Relaxed structures: Pb2TeSe

In Pb2TeSe, every Pb atom was replaced by Ge, Cd or Sn. Each began in the structure of Pb2TeSe, and the atoms and the lattice relaxed within its symmetry.

Ge2TeSe (P4/mmm), unstable to distortion according to a learned potential, relaxed in rev-vdW-DF2 (VASP):
{"group": "P4/mmm", "cell": {"a": 4.12, "c": 5.826}, "sites": [["Ge", "1a", 0, 0, 0], ["Ge", "1d", 0.5, 0.5, 0.5], ["Se", "1b", 0, 0, 0.5], ["Te", "1c", 0.5, 0.5, 0]]}

Cd2TeSe (P4/mmm), unstable to distortion according to a learned potential, relaxed in rev-vdW-DF2 (VASP):
{"group": "P4/mmm", "cell": {"a": 4.167, "c": 5.925}, "sites": [["Cd", "1a", 0, 0, 0], ["Cd", "1d", 0.5, 0.5, 0.5], ["Se", "1b", 0, 0, 0.5], ["Te", "1c", 0.5, 0.5, 0]]}

Sn2TeSe (P4/mmm), relaxed in rev-vdW-DF2 (VASP):
{"group": "P4/mmm", "cell": {"a": 4.392, "c": 6.213}, "sites": [["Se", "1b", 0, 0, 0.5], ["Sn", "1a", 0, 0, 0], ["Sn", "1d", 0.5, 0.5, 0.5], ["Te", "1c", 0.5, 0.5, 0]]}

Sn2TeSe (P4/mmm), held on the lattice of Pb2TeSe, relaxed in rev-vdW-DF2 (VASP):
{"group": "P4/mmm", "cell": {"a": 4.495, "c": 6.357}, "sites": [["Se", "1b", 0, 0, 0.5], ["Sn", "1a", 0, 0, 0], ["Sn", "1d", 0.5, 0.5, 0.5], ["Te", "1c", 0.5, 0.5, 0]]}
